Tetragonal YVO2Se2 from first principles

The starting structure is that of ZrO2 (P4_2/nmc), with half of the O replaced by Se and Zr replaced by equal parts of Y and V in one ordered arrangement.

We optimised the atoms and lattice with plane-wave PBE in Quantum ESPRESSO, keeping the symmetry. We then ran SCAN (GPAW) on the result. For comparison we relaxed it with PBE+rVV10L+U (VASP; U = 4 eV on V d) and the machine-learned potential MACE-MPA-0.

Computing times, on virtual CPUs of a shared server
Method | k-points | One run
PBE (Quantum ESPRESSO) | 10×10×4 | 2.9 min on 4 CPUs
PBE+rVV10L+U (VASP) | 10×10×4 | not given
SCAN (GPAW) | 10×10×4 | not given
MACE-MPA-0 | n/a | under 1 s on 1 CPU
One run is the wall time to compute the 6-atom cell from scratch, at fixed geometry with those k-points, plus any analysis of its bands, orbitals and charges, which differs between methods.

A machine-learned potential finds that this structure, once disturbed, distorts and gains at least 613 meV per atom. The density of states is a broadened average over interpolated bands, and can be 20% or more from the value at the Fermi level itself.

The crystal is tetragonal (P-4m2). Its primitive cell in POSCAR format:
YVO2Se2
1.0
3.6636 0 0
0 3.6636 0
0 0 9.14
O V Se Y
2 1 2 1
Direct
0 0.5 0.878
0.5 0 0.122
0.5 0.5 0.5
0 0.5 0.3414
0.5 0 0.6586
0 0 0

Property | Method and value
Formation energy (eV/atom) | PBE gives −1.287
Volume per atom (Å³) | PBE gives 20.45, PBE+rVV10L+U gives 19.65, MACE-MPA-0 gives 23.08
Density of states at E_F (states/eV per atom) | PBE gives 0.97, PBE+rVV10L+U gives 0.67, SCAN gives 0.80

It has no band gap in PBE, and the states at the Fermi level are mainly O p and V d. Local-orbital LDA in the program SIESTA has no result, as its relaxation didn't settle in 14 steps.

At 0 K, MACE-MPA-0 finds it unstable, with imaginary vibration at the zone centre (down to 29i cm⁻¹).